Relaxed structures: ScIn4AlN6

One point defect at a time was put into ScIn4AlN6: N vacancy (next to 1 Al and 3 In); In vacancy (site 3 of 4); Al-on-In antisite (site 4 of 4). The perfect cell has 36 atoms. Its lattice was held, and the atoms relaxed.

ScIn4AlN6 (C2), relaxed in r2SCAN:
{"group": "C2", "cell": {"a": 4.852, "b": 14.593, "c": 4.881, "beta": 90.09}, "sites": [["Al", "2a", 0, 0.0007, 0], ["In", "2a", 0, 0.3358, 0], ["In", "2a", 0, 0.6629, 0], ["In", "2b", 0, 0.5012, 0.5], ["In", "2b", 0, 0.838, 0.5], ["N", "4c", 0.2216, 0.0765, 0.7677], ["N", "4c", 0.2292, 0.9254, 0.2268], ["N", "4c", 0.2446, 0.2477, 0.2614], ["Sc", "2b", 0, 0.1621, 0.5]]}

ScIn4AlN6 (C2), relaxed in PBEsol:
{"group": "C2", "cell": {"a": 4.835, "b": 14.564, "c": 4.872, "beta": 90.11}, "sites": [["Al", "2a", 0, 0.0008, 0], ["In", "2a", 0, 0.3356, 0], ["In", "2a", 0, 0.663, 0], ["In", "2b", 0, 0.5014, 0.5], ["In", "2b", 0, 0.8378, 0.5], ["N", "4c", 0.2216, 0.0769, 0.7668], ["N", "4c", 0.2299, 0.9252, 0.2275], ["N", "4c", 0.2442, 0.2475, 0.2616], ["Sc", "2b", 0, 0.1623, 0.5]]}

A neutral N vacancy (next to 1 Al and 3 In) in ScIn4AlN6 (C2), 36-atom cell, relaxed in r2SCAN:
35
Lattice="-4.8557 0 -4.8849 -2.422 -7.2966 4.8791 -2.422 7.2966 4.8791" pbc="T T T"
Sc -4.844 -2.344 -2.454
In -4.749 2.308 -2.407
N -6.043 3.657 -1.303
N -5.947 -1.117 -1.133
In -2.445 2.347 -0.084
In -2.419 -2.363 -0.03
Al -5.051 -0.178 0.176
N -3.772 -1.107 1.131
N -5.988 1.098 1.12
N -1.105 1.101 1.107
N -6.195 6.209 1.128
N -3.584 3.649 1.244
N -6.019 -3.606 1.271
In -4.869 -7.216 2.437
In -2.423 0.021 2.442
In -4.836 2.37 2.439
Sc -4.842 -2.38 2.457
In -7.31 -0.03 2.474
N -3.645 -3.62 3.587
N -6.082 3.702 3.575
N -5.916 -1.121 3.742
N -3.511 6.214 3.717
N -8.593 1.112 3.771
N -3.737 1.088 3.778
In -7.264 -2.379 4.888
In -2.456 -2.419 4.901
Al -4.846 -0.014 4.877
In -7.258 2.413 4.859
In -2.421 2.414 4.862
N -3.781 -1.128 6.021
N -5.937 1.107 5.957
N -3.593 3.716 6.135
Sc -4.846 -2.384 7.316
In -4.822 2.378 7.29
Al -4.845 0.006 9.748

A neutral N vacancy (next to 1 Al and 3 In) in ScIn4AlN6 (C2), 36-atom cell, relaxed in PBEsol:
35
Lattice="-4.8402 0 -4.8765 -2.4129 -7.2819 4.8692 -2.4129 7.2819 4.8692" pbc="T T T"
Sc -4.829 -2.342 -2.45
In -4.736 2.304 -2.399
N -6.024 3.654 -1.302
N -5.928 -1.124 -1.139
In -2.44 2.342 -0.085
In -2.411 -2.36 -0.03
Al -5.021 -0.166 0.16
N -3.755 -1.11 1.133
N -5.969 1.104 1.117
N -1.105 1.102 1.108
N -6.175 6.192 1.132
N -3.568 3.644 1.24
N -5.997 -3.601 1.272
In -4.857 -7.204 2.437
Sc -4.825 -2.375 2.447
In -2.415 0.016 2.438
In -4.819 2.369 2.433
In -7.281 -0.032 2.463
N -3.638 -3.613 3.577
N -6.063 3.696 3.567
N -5.895 -1.124 3.727
N -3.5 6.197 3.704
N -8.559 1.112 3.757
N -3.721 1.091 3.768
In -7.232 2.41 4.848
In -7.238 -2.373 4.878
In -2.446 -2.418 4.892
Al -4.829 -0.016 4.868
In -2.412 2.414 4.852
N -3.768 -1.132 6.014
N -5.922 1.106 5.951
N -3.578 3.711 6.125
Sc -4.829 -2.381 7.303
In -4.805 2.375 7.276
Al -4.827 0.005 9.728

A neutral In vacancy (site 3 of 4) in ScIn4AlN6 (C2), 36-atom cell, spin-polarized, relaxed in r2SCAN:
35
Lattice="-4.8557 0 -4.8849 -2.422 -7.2966 4.8791 -2.422 7.2966 4.8791" pbc="T T T"
Sc -4.853 -2.354 -2.457
In -4.848 2.356 -2.466
N -6.066 3.67 -1.289
N -5.942 -1.129 -1.13
N -3.928 1.221 -0.913
In -2.427 -2.357 -0.028
In -2.414 2.408 0.021
Al -4.923 -0.058 0.064
N -6.32 6.104 1.004
N -3.786 -1.134 1.142
N -6 1.087 1.133
N -1.113 1.102 1.105
N -6.031 -3.631 1.264
N -3.615 3.688 1.283
Sc -4.85 -2.391 2.437
In -2.406 -0.031 2.416
In -4.85 2.365 2.437
In -7.294 -0.031 2.457
N -3.669 -3.631 3.609
N -6.085 3.688 3.59
N -5.913 -1.134 3.732
N -3.7 1.087 3.74
N -8.587 1.102 3.768
N -3.38 6.104 3.869
Al -4.777 -0.058 4.809
Al -2.422 -7.261 4.879
In -7.273 -2.357 4.901
In -2.422 -2.4 4.879
In -7.285 2.408 4.852
In -2.422 2.417 4.879
N -5.772 1.221 5.786
N -3.758 -1.129 6.003
N -3.634 3.67 6.162
Sc -4.847 -2.354 7.331
In -4.852 2.356 7.339

A neutral In vacancy (site 3 of 4) in ScIn4AlN6 (C2), 36-atom cell, spin-polarized, relaxed in PBEsol:
35
Lattice="-4.8402 0 -4.8765 -2.4129 -7.2819 4.8692 -2.4129 7.2819 4.8692" pbc="T T T"
In -4.823 2.346 -2.454
Sc -4.841 -2.351 -2.446
N -6.048 3.669 -1.287
N -5.926 -1.131 -1.132
N -3.911 1.218 -0.921
In -2.42 -2.352 -0.029
In -2.417 2.397 0.011
Al -4.901 -0.051 0.056
N -6.303 6.079 1.006
N -3.773 -1.136 1.143
N -5.982 1.094 1.133
N -1.114 1.106 1.106
N -6.008 -3.623 1.263
N -3.6 3.686 1.281
Sc -4.833 -2.388 2.431
In -2.397 -0.034 2.41
In -4.833 2.367 2.431
In -7.269 -0.034 2.451
N -3.658 -3.623 3.599
N -6.066 3.686 3.581
N -5.893 -1.136 3.719
N -3.684 1.094 3.729
N -8.552 1.106 3.756
N -3.363 6.079 3.856
Al -4.765 -0.051 4.806
Al -2.413 -7.245 4.869
In -7.246 -2.352 4.891
In -2.413 -2.403 4.869
In -7.249 2.397 4.851
In -2.413 2.417 4.869
N -5.755 1.218 5.782
N -3.74 -1.131 5.994
N -3.618 3.669 6.149
Sc -4.825 -2.351 7.308
In -4.843 2.346 7.316

A neutral Al-on-In antisite (site 4 of 4) in ScIn4AlN6 (C2), 36-atom cell, relaxed in r2SCAN:
36
Lattice="-4.8557 0 -4.8849 -2.422 -7.2966 4.8791 -2.422 7.2966 4.8791" pbc="T T T"
In -4.84 2.364 -2.465
Sc -4.842 -2.383 -2.426
N -6.084 3.688 -1.293
N -5.934 -1.076 -1.122
N -3.738 1.097 -1.109
Al -4.848 0.03 0.029
In -2.462 2.394 0.049
In -4.848 4.873 0.04
N -3.773 -1.141 1.111
N -1.111 1.078 1.105
N -6.208 6.161 1.142
N -6.012 -3.622 1.236
N -5.855 1.219 1.217
N -3.722 3.556 1.411
Sc -4.85 -2.378 2.437
In -7.242 0.008 2.439
In -2.458 0.008 2.435
Al -4.85 2.38 2.437
In -4.85 7.283 2.437
N -5.977 3.556 3.462
N -3.688 -3.622 3.638
N -3.845 1.219 3.656
N -3.492 6.161 3.732
N -5.927 -1.141 3.762
N -8.589 1.078 3.769
Al -4.852 0.03 4.844
In -7.237 2.394 4.824
In -4.852 4.873 4.833
In -2.422 -2.366 4.879
In -2.422 2.396 4.879
Al -2.422 7.271 4.879
N -3.765 -1.076 5.996
N -5.961 1.097 5.982
N -3.616 3.688 6.166
Sc -4.858 -2.383 7.299
In -4.86 2.364 7.338

A neutral Al-on-In antisite (site 4 of 4) in ScIn4AlN6 (C2), 36-atom cell, relaxed in PBEsol:
36
Lattice="-4.8402 0 -4.8765 -2.4129 -7.2819 4.8692 -2.4129 7.2819 4.8692" pbc="T T T"
In -4.824 2.363 -2.46
Sc -4.827 -2.38 -2.421
N -6.066 3.684 -1.292
N -5.914 -1.081 -1.128
N -3.723 1.098 -1.111
Al -4.834 0.028 0.027
In -2.454 2.393 0.048
In -4.831 4.863 0.04
N -3.76 -1.145 1.112
N -1.11 1.08 1.106
N -6.187 6.144 1.144
N -5.989 -3.612 1.234
N -5.841 1.217 1.213
N -3.705 3.555 1.407
Sc -4.833 -2.376 2.431
In -7.216 0.004 2.432
In -2.45 0.004 2.43
Al -4.833 2.377 2.431
In -4.833 7.266 2.431
N -5.961 3.555 3.455
N -3.677 -3.612 3.628
N -3.825 1.217 3.648
N -3.479 6.144 3.718
N -5.905 -1.145 3.75
N -8.556 1.08 3.756
Al -4.832 0.028 4.835
In -7.212 2.393 4.814
In -4.835 4.863 4.822
In -2.413 -2.363 4.869
In -2.413 2.393 4.869
Al -2.413 7.255 4.869
N -3.752 -1.081 5.99
N -5.943 1.098 5.973
N -3.6 3.684 6.154
Sc -4.839 -2.38 7.283
In -4.842 2.363 7.322
